Cd5S3Te2 (I-4m2)

The starting structure is that of CdS (F-43m), with 2/5 of the S replaced by Te in one ordered arrangement.

PBE: plane-wave DFT (VASP), gave the structure
PET-OMat-S: machine-learned potential, relaxed for itself

Computing times, on virtual CPUs of a shared server
Method | k-points | One run
PBE (VASP) | 6×6×6 | 4.4 min on 1 CPU
PET-OMat-S | n/a | under 1 s on 1 CPU
One run is the wall time to compute the 10-atom cell from scratch, at fixed geometry with those k-points, plus any analysis of its bands, orbitals and charges, which differs between methods.

Spin-orbit coupling is left out of the properties listed below, though the crystal holds Te. The formation energy's elemental references include the S8 molecule.

data_Cd5S3Te2
_symmetry_space_group_name_H-M 'I-4m2'
_symmetry_Int_Tables_number 119
_cell_length_a 4.409
_cell_length_b 4.409
_cell_length_c 30.686
_cell_angle_alpha 90
_cell_angle_beta 90
_cell_angle_gamma 90
loop_
_atom_site_label
_atom_site_fract_x
_atom_site_fract_y
_atom_site_fract_z
S1 0 0.5 0.1605
S2 0.5 0 0.25
Cd1 0 0 0
Cd2 0 0 0.3848
Cd3 0 0 0.2054
Te1 0.5 0 0.0576

At 0 K, PBE finds no imaginary vibration at the zone centre.

Property | PBE | PET-OMat-S
Band gap (eV) | 0.43 | n/a
Formation energy (eV/atom) | −0.535 | −0.546
Volume per atom (Å³) | 29.83 | 29.91
Bulk modulus (GPa) | 45 | 44
Harmonic-mean electron mass (m_e) | 0.068 | n/a
Shear modulus (GPa) | 15 | 15
Highest TO phonon at Γ (cm⁻¹) | 251 | 252

In PBE the gap is direct; the valence edge is mainly Te p. The force field Stillinger-Weber disagrees on the highest TO phonon at Γ, giving 374 cm⁻¹.